Monoclinic In5S7 from first principles

The starting structure is a calculated one from the Alexandria database (agm002237646).

The geometry is from r2SCAN (our DFT code, 500 eV cutoff) under symmetry constraints. Values from PBEsol (our DFT code) and the machine-learned potential PET-MAD-S 1.6 follow a separate relaxation.

Computing times, on virtual CPUs of a shared AMD EPYC server
Method | k-points | One run
r2SCAN (our DFT code) | 10×10×3 | 2.4 min on 1 CPU
r2SCAN (VASP) | 10×10×3 | not given
PBEsol (our DFT code) | 10×10×3 | 85 s on 1 CPU
r2SCAN+SOC (our DFT code) | 10×10×3 | 2 min on 4 CPUs
rMGGAC (VASP) | 10×10×3 | not given
MS-B86bl (VASP) | 10×10×3 | not given
HSE06 (our DFT code) | 10×10×3 | 93 s on 12 CPUs
PET-MAD-S 1.6 | n/a | under 1 s on 1 CPU
One run is the wall time to compute the 12-atom cell from scratch, at fixed geometry with those k-points, plus any analysis of its bands, orbitals and charges, which differs between methods.

The formation energy's elemental references include the S8 molecule. The density of states is a broadened average over interpolated bands, and can be 20% or more from the value at the Fermi level itself.

Property | r2SCAN | PBEsol | PET-MAD-S 1.6
Formation energy (eV/atom) | −0.694 | −0.532 | −0.701
Volume per atom (Å³) | 22.84 | 22.07 | 23.06
Bulk modulus (GPa) | n/a | 40 | 42
Density of states within 0.4 eV of E_F (states/eV per atom) | 0.16 | 0.16 | n/a
Shear modulus (GPa) | n/a | 19 | 22
Debye temperature from elasticity (K) | n/a | 232 | 252
Highest phonon at Γ (cm⁻¹) | n/a | 319 | 321

It has no band gap in r2SCAN, and the states at the Fermi level are mainly In s and S p. It has none in HSE06 either.

At 0 K, PBEsol finds no imaginary vibration at the zone centre.

The crystal is monoclinic (C2/m). Its primitive cell in POSCAR format:
In5S7
1.0
6.3627 -1.8949 -0.075
6.3627 1.8949 -0.075
-1.3988 0 11.3839
S In
7 5
Direct
0 0 0.5
0.0628 0.0628 0.8037
0.9372 0.9372 0.1963
0.241 0.241 0.3604
0.759 0.759 0.6396
0.3467 0.3467 0.9298
0.6533 0.6533 0.0702
0 0 0
0.3014 0.3014 0.151
0.6986 0.6986 0.849
0.3748 0.3748 0.5617
0.6252 0.6252 0.4383